Relaxed structures: TaWC2

A uniaxial stress strained TaWC2 along [1-100]. Positive strain is tensile. Indices refer to the conventional cell of the ordered crystal (R-3m). On the cubic axes of the simpler crystal in which Ta and W aren't told apart, [1-100] is of the type <211>. The atoms and the rest of the lattice relaxed, so that the only stress is the imposed one.

TaWC2 (R-3m), -0.8% uniaxial strain along [1-100], relaxed in PBEsol (VASP):
{"group": "C2/m", "cell": {"a": 5.344, "b": 3.116, "c": 5.384, "beta": 109.48}, "sites": [["C", "4i", 0.2487, 0, 0.7462], ["Ta", "2a", 0, 0, 0], ["W", "2d", 0, 0.5, 0.5]]}

TaWC2 (R-3m), +0.8% uniaxial strain along [1-100], relaxed in PBEsol (VASP):
{"group": "C2/m", "cell": {"a": 5.43, "b": 3.105, "c": 5.359, "beta": 109.59}, "sites": [["C", "4i", 0.2488, 0, 0.7463], ["Ta", "2a", 0, 0, 0], ["W", "2d", 0, 0.5, 0.5]]}

TaWC2 (R-3m), +1.6% uniaxial strain along [1-100], relaxed in PBEsol (VASP):
{"group": "C2/m", "cell": {"a": 5.473, "b": 3.099, "c": 5.347, "beta": 109.65}, "sites": [["C", "4i", 0.2489, 0, 0.7463], ["Ta", "2a", 0, 0, 0], ["W", "2d", 0, 0.5, 0.5]]}

TaWC2 (R-3m), +1.6% uniaxial strain along [1-100], other dimensions held, relaxed in PBEsol (VASP):
{"group": "C2/m", "cell": {"a": 5.473, "b": 3.11, "c": 5.381, "beta": 109.82}, "sites": [["C", "4i", 0.2488, 0, 0.7463], ["Ta", "2a", 0, 0, 0], ["W", "2d", 0, 0.5, 0.5]]}
